Relaxed structures: TaW2MoS8

A uniaxial stress strained TaW2MoS8 along [1-100]. Positive strain is tensile. The atoms and the rest of the lattice relaxed, so that the only stress is the imposed one.

TaW2MoS8 (P3m1), relaxed in r2SCAN+D3(BJ) (VASP):
{"group": "P3m1", "cell": {"a": 3.208, "c": 24.616}, "sites": [["Mo", "1a", 0, 0, 0.3756], ["S", "1a", 0, 0, 0.0609], ["S", "1a", 0, 0, 0.1899], ["S", "1a", 0, 0, 0.5618], ["S", "1a", 0, 0, 0.6875], ["S", "1b", "1/3", "2/3", 0.313], ["S", "1b", "1/3", "2/3", 0.4381], ["S", "1b", "1/3", "2/3", 0.8116], ["S", "1b", "1/3", "2/3", 0.9373], ["Ta", "1b", "1/3", "2/3", 0.1254], ["W", "1a", 0, 0, 0.8744], ["W", "1b", "1/3", "2/3", 0.6246]]}

TaW2MoS8 (P3m1), -1.5% uniaxial strain along [1-100], relaxed in r2SCAN+D3(BJ) (VASP):
{"group": "Cm", "cell": {"a": 5.473, "b": 3.221, "c": 24.659, "beta": 90.0}, "sites": [["Mo", "2a", 0.1671, 0.5, 0.3753], ["S", "2a", 0.0015, 0, 0.9377], ["S", "2a", 0.0015, 0, 0.3126], ["S", "2a", 0.0015, 0, 0.8117], ["S", "2a", 0.0015, 0, 0.438], ["S", "2a", 0.1651, 0.5, 0.5617], ["S", "2a", 0.1651, 0.5, 0.6877], ["S", "2a", 0.1651, 0.5, 0.0607], ["S", "2a", 0.1652, 0.5, 0.19], ["Ta", "2a", 0.4998, 0.5, 0.1253], ["W", "2a", 0.167, 0.5, 0.8747], ["W", "2a", 0.4996, 0.5, 0.6247]]}

TaW2MoS8 (P3m1), -1.5% uniaxial strain along [1-100], relaxed in PBE+D3(BJ) (VASP):
{"group": "Cm", "cell": {"a": 5.442, "b": 3.202, "c": 24.141, "beta": 90.0}, "sites": [["Mo", "2a", 0.1668, 0.5, 0.3752], ["S", "2a", 0.0013, 0, 0.3107], ["S", "2a", 0.0014, 0, 0.4396], ["S", "2a", 0.0016, 0, 0.9397], ["S", "2a", 0.0017, 0, 0.8098], ["S", "2a", 0.165, 0.5, 0.5598], ["S", "2a", 0.165, 0.5, 0.6896], ["S", "2a", 0.1652, 0.5, 0.0586], ["S", "2a", 0.1652, 0.5, 0.1921], ["Ta", "2a", 0.5, 0.5, 0.1254], ["W", "2a", 0.1671, 0.5, 0.8747], ["W", "2a", 0.4996, 0.5, 0.6247]]}

TaW2MoS8 (P3m1), +1.5% uniaxial strain along [1-100], relaxed in r2SCAN+D3(BJ) (VASP):
{"group": "Cm", "cell": {"a": 5.64, "b": 3.196, "c": 24.577, "beta": 90.0}, "sites": [["Mo", "2a", 0.3341, 0, 0.6246], ["S", "2a", 0.0016, 0, 0.5621], ["S", "2a", 0.0017, 0, 0.6871], ["S", "2a", 0.0017, 0, 0.0627], ["S", "2a", 0.0017, 0, 0.1881], ["S", "2a", 0.3313, 0, 0.3126], ["S", "2a", 0.3313, 0, 0.438], ["S", "2a", 0.3318, 0, 0.8103], ["S", "2a", 0.3318, 0, 0.9391], ["Ta", "2a", 0.4998, 0.5, 0.8746], ["W", "2a", 0.3341, 0, 0.1254], ["W", "2a", 0.499, 0.5, 0.3753]]}

TaW2MoS8 (P3m1), +1.5% uniaxial strain along [1-100], relaxed in PBE+D3(BJ) (VASP):
{"group": "Cm", "cell": {"a": 5.608, "b": 3.179, "c": 24.065, "beta": 90.0}, "sites": [["Mo", "2a", 0.334, 0, 0.3753], ["S", "2a", 0.0017, 0, 0.3111], ["S", "2a", 0.0017, 0, 0.4395], ["S", "2a", 0.0017, 0, 0.9393], ["S", "2a", 0.0017, 0, 0.8101], ["S", "2a", 0.3316, 0, 0.059], ["S", "2a", 0.3316, 0, 0.1917], ["S", "2a", 0.3316, 0, 0.5601], ["S", "2a", 0.3316, 0, 0.6893], ["Ta", "2a", 0.4996, 0.5, 0.1254], ["W", "2a", 0.334, 0, 0.8746], ["W", "2a", 0.4993, 0.5, 0.6247]]}

TaW2MoS8 (P3m1), +3% uniaxial strain along [1-100], relaxed in r2SCAN+D3(BJ) (VASP):
{"group": "Cm", "cell": {"a": 5.723, "b": 3.185, "c": 24.528, "beta": 90.0}, "sites": [["Mo", "2a", 0.335, 0, 0.6245], ["S", "2a", 0.0034, 0, 0.6869], ["S", "2a", 0.0034, 0, 0.5622], ["S", "2a", 0.0034, 0, 0.0629], ["S", "2a", 0.0034, 0, 0.188], ["S", "2a", 0.3298, 0, 0.3127], ["S", "2a", 0.3298, 0, 0.4379], ["S", "2a", 0.3299, 0, 0.9389], ["S", "2a", 0.3299, 0, 0.8104], ["Ta", "2a", 0.4989, 0.5, 0.8747], ["W", "2a", 0.335, 0, 0.1255], ["W", "2a", 0.4982, 0.5, 0.3753]]}

TaW2MoS8 (P3m1), +3% uniaxial strain along [1-100], relaxed in PBE+D3(BJ) (VASP):
{"group": "Cm", "cell": {"a": 5.691, "b": 3.169, "c": 24.023, "beta": 90.0}, "sites": [["Mo", "2a", 0.3349, 0, 0.3754], ["S", "2a", 0.0035, 0, 0.3113], ["S", "2a", 0.0035, 0, 0.4394], ["S", "2a", 0.0036, 0, 0.8102], ["S", "2a", 0.0036, 0, 0.939], ["S", "2a", 0.3294, 0, 0.5602], ["S", "2a", 0.3294, 0, 0.6891], ["S", "2a", 0.33, 0, 0.0591], ["S", "2a", 0.33, 0, 0.1916], ["Ta", "2a", 0.4992, 0.5, 0.1254], ["W", "2a", 0.3349, 0, 0.8746], ["W", "2a", 0.498, 0.5, 0.6247]]}

TaW2MoS8 (P3m1), +3% uniaxial strain along [1-100], other dimensions held, relaxed in r2SCAN+D3(BJ) (VASP):
{"group": "Cm", "cell": {"a": 5.723, "b": 3.208, "c": 24.618, "beta": 90.0}, "sites": [["Mo", "2a", 0.3348, 0, 0.6246], ["S", "2a", 0.0028, 0, 0.6867], ["S", "2a", 0.0028, 0, 0.5627], ["S", "2a", 0.0028, 0, 0.1876], ["S", "2a", 0.0029, 0, 0.0631], ["S", "2a", 0.3302, 0, 0.3131], ["S", "2a", 0.3302, 0, 0.4375], ["S", "2a", 0.3306, 0, 0.9386], ["S", "2a", 0.3306, 0, 0.8108], ["Ta", "2a", 0.4992, 0.5, 0.8747], ["W", "2a", 0.3348, 0, 0.1254], ["W", "2a", 0.4983, 0.5, 0.3753]]}

TaW2MoS8 (P3m1), +3% uniaxial strain along [1-100], other dimensions held, relaxed in PBE+D3(BJ) (VASP):
{"group": "Cm", "cell": {"a": 5.691, "b": 3.19, "c": 24.104, "beta": 90.0}, "sites": [["Mo", "2a", 0.3348, 0, 0.6247], ["S", "2a", 0.0029, 0, 0.6884], ["S", "2a", 0.003, 0, 0.561], ["S", "2a", 0.003, 0, 0.0612], ["S", "2a", 0.003, 0, 0.1894], ["S", "2a", 0.33, 0, 0.3112], ["S", "2a", 0.33, 0, 0.4394], ["S", "2a", 0.3306, 0, 0.9406], ["S", "2a", 0.3306, 0, 0.8088], ["Ta", "2a", 0.4993, 0.5, 0.8746], ["W", "2a", 0.3347, 0, 0.1254], ["W", "2a", 0.4983, 0.5, 0.3753]]}
